Computed properties of FePtBi6 (C2/m)

FePtBi6 was modelled from FePtSb6 (C2/m) by replacing Sb by Bi.

How was it computed?
r2SCAN: meta-GGA DFT (VASP), gave the structure
PBEsol: plane-wave DFT (VASP), relaxed for itself
PET-OMat-S: machine-learned potential, relaxed for itself

Computing times, on virtual CPUs of a shared Intel Xeon server
Method | k-points | One run
r2SCAN (VASP) | 5×5×5 | not given
r2SCAN (GPAW) | 5×5×5 | 16 min on 8 CPUs
PBEsol (VASP) | 5×5×5 | not given
PET-OMat-S | n/a | under 1 s on 1 CPU
One run is the wall time to compute the 16-atom cell from scratch, at fixed geometry with those k-points, plus any analysis of its bands, orbitals and charges, which differs between methods.

The properties listed below are for a state with no moment on Fe. The density of states is a broadened average over interpolated bands, and can be 20% or more from the value at the Fermi level itself.

Where are the atoms?
Monoclinic, C2/m (No. 12), with a = 13.648 Å, b = 9.639 Å, c = 9.659 Å, β = 134.9°
Fe 4e (1/4, 1/4, 0)
Bi 4i (0.1515, 0, 0.304), 4i (0.1811, 0, 0.018), 8j (0.4916, 0.159, 0.157), 8j (0.1580, 0.166, 0.667)
Pt 4f (1/4, 1/4, 1/2)

What is known of its stability?
At 0 K, PET-OMat-S finds no imaginary vibration in a supercell of 64 atoms. In r2SCAN it is unstable against its elements.

What does the calculation predict?
Formation energy (eV/atom): r2SCAN gives 0.065, PBEsol gives −0.011, PET-OMat-S gives 0.055
Volume per atom (Å³): r2SCAN gives 28.14, PBEsol gives 27.51, PET-OMat-S gives 29.12
Bulk modulus (GPa): PET-OMat-S gives 50
Density of states within 0.4 eV of E_F (states/eV per atom): r2SCAN gives 0.44, PBEsol gives 0.53

It has no band gap in r2SCAN, and the states at the Fermi level are mainly Fe d and Bi p.